Relaxed structures: Mg5IrPd4

Films of Mg5IrPd4 were cut with (110) or (101) faces. Each has the bulk's composition, and bare surfaces. Indices refer to the conventional cell of the ordered crystal (P4/mmm). On the cubic axes of the simpler crystal in which Pd and Ir aren't told apart, (110) is of the type {110} and (101) is of the type {510}. The in-plane lattice was held at the bulk's, and all atoms relaxed.

Mg5IrPd4 (P4/mmm), relaxed in PBEsol:
{"group": "P4/mmm", "cell": {"a": 3.169, "c": 15.234}, "sites": [["Ir", "1d", 0.5, 0.5, 0.5], ["Mg", "1a", 0, 0, 0], ["Mg", "2g", 0, 0, 0.2015], ["Mg", "2g", 0, 0, 0.4044], ["Pd", "2h", 0.5, 0.5, 0.1005], ["Pd", "2h", 0.5, 0.5, 0.3008]]}

The (110) surface of Mg5IrPd4 (P4/mmm), 9.0 Å film, relaxed in r2SCAN:
40
Lattice="15.3105 0 0 0 4.4935 0 0 0 19.7222" pbc="T T F"
Mg 0 2.247 6.356
Mg 3.071 2.247 6.372
Mg 6.18 2.247 6.386
Mg 9.13 2.247 6.386
Mg 12.24 2.247 6.372
Pd 1.532 0 6.655
Pd 4.63 0 6.662
Ir 7.655 0 6.718
Pd 10.68 0 6.662
Pd 13.778 0 6.655
Pd 1.529 2.247 8.667
Pd 4.579 2.247 8.66
Ir 7.655 2.247 8.677
Pd 10.732 2.247 8.66
Pd 13.782 2.247 8.667
Mg 0 0 8.8
Mg 3.073 0 8.795
Mg 6.17 0 8.844
Mg 9.14 0 8.844
Mg 12.237 0 8.795
Mg 0 2.247 10.922
Mg 3.073 2.247 10.927
Mg 6.17 2.247 10.878
Mg 9.14 2.247 10.878
Mg 12.237 2.247 10.927
Ir 7.655 0 11.045
Pd 1.529 0 11.055
Pd 4.579 0 11.063
Pd 10.732 0 11.063
Pd 13.782 0 11.055
Ir 7.655 2.247 13.005
Pd 1.532 2.247 13.067
Pd 4.63 2.247 13.06
Pd 10.68 2.247 13.06
Pd 13.778 2.247 13.067
Mg 6.18 0 13.336
Mg 9.13 0 13.336
Mg 0 0 13.366
Mg 3.071 0 13.351
Mg 12.24 0 13.351

The (110) surface of Mg5IrPd4 (P4/mmm), 9.0 Å film, relaxed in PBEsol:
40
Lattice="15.2336 0 0 0 4.4815 0 0 0 19.7222" pbc="T T F"
Mg 0 2.241 6.342
Mg 6.132 2.241 6.332
Mg 9.102 2.241 6.332
Mg 3.049 2.241 6.35
Mg 12.184 2.241 6.35
Pd 1.523 0 6.674
Pd 4.609 0 6.689
Pd 10.625 0 6.689
Pd 13.71 0 6.674
Ir 7.617 0 6.787
Pd 1.52 2.241 8.649
Pd 4.552 2.241 8.628
Ir 7.617 2.241 8.607
Pd 10.682 2.241 8.628
Pd 13.714 2.241 8.649
Mg 0 0 8.817
Mg 3.054 0 8.816
Mg 12.18 0 8.816
Mg 6.12 0 8.893
Mg 9.114 0 8.893
Mg 6.12 2.241 10.83
Mg 9.114 2.241 10.83
Mg 0 2.241 10.905
Mg 3.054 2.241 10.907
Mg 12.18 2.241 10.907
Pd 1.52 0 11.073
Pd 4.552 0 11.095
Ir 7.617 0 11.115
Pd 10.682 0 11.095
Pd 13.714 0 11.073
Ir 7.617 2.241 12.935
Pd 1.523 2.241 13.048
Pd 4.609 2.241 13.033
Pd 10.625 2.241 13.033
Pd 13.71 2.241 13.048
Mg 0 0 13.38
Mg 3.049 0 13.372
Mg 6.132 0 13.39
Mg 9.102 0 13.39
Mg 12.184 0 13.372

The (101) surface of Mg5IrPd4 (P4/mmm), 9.3 Å film, relaxed in r2SCAN:
30
Lattice="15.6367 0 0 0 3.1774 0 0 0 21.7141" pbc="T T F"
Mg 8.609 0 6.597
Pd 1.399 1.589 6.63
Mg 11.916 0 7.154
Pd 4.278 1.589 7.261
Mg 15.13 0 7.631
Ir 6.997 1.589 7.86
Pd 10.113 1.589 8.224
Mg 2.449 0 8.404
Pd 13.253 1.589 8.836
Mg 5.307 0 9.105
Mg 8.258 0 9.566
Pd 0.547 1.589 9.62
Mg 11.38 0 10.139
Pd 3.463 1.589 10.361
Mg 14.339 0 10.857
Ir 6.521 1.589 10.857
Pd 9.58 1.589 11.353
Mg 1.662 0 11.575
Mg 4.784 0 12.148
Pd 12.495 1.589 12.094
Mg 7.735 0 12.609
Pd 15.426 1.589 12.878
Mg 10.594 0 13.31
Pd 2.929 1.589 13.491
Ir 6.045 1.589 13.854
Mg 13.549 0 14.083
Pd 8.765 1.589 14.454
Mg 1.126 0 14.561
Mg 4.434 0 15.118
Pd 11.644 1.589 15.084

The (101) surface of Mg5IrPd4 (P4/mmm), 9.3 Å film, relaxed in PBEsol:
30
Lattice="15.5597 0 0 0 3.1689 0 0 0 21.7141" pbc="T T F"
Mg 8.568 0 6.601
Pd 1.42 1.584 6.636
Mg 11.867 0 7.149
Pd 4.263 1.584 7.27
Mg 15.065 0 7.614
Ir 6.955 1.584 7.875
Pd 10.068 1.584 8.237
Mg 2.439 0 8.414
Pd 13.201 1.584 8.84
Mg 5.266 0 9.117
Mg 8.232 0 9.571
Pd 0.541 1.584 9.614
Mg 11.339 0 10.136
Pd 3.435 1.584 10.37
Mg 14.269 0 10.857
Ir 6.489 1.584 10.857
Pd 9.543 1.584 11.344
Mg 1.639 0 11.578
Mg 4.746 0 12.143
Pd 12.437 1.584 12.1
Mg 7.712 0 12.597
Pd 15.337 1.584 12.874
Mg 10.539 0 13.301
Pd 2.91 1.584 13.477
Ir 6.023 1.584 13.839
Mg 13.472 0 14.101
Pd 8.715 1.584 14.444
Mg 1.111 0 14.565
Mg 4.41 0 15.113
Pd 11.558 1.584 15.078
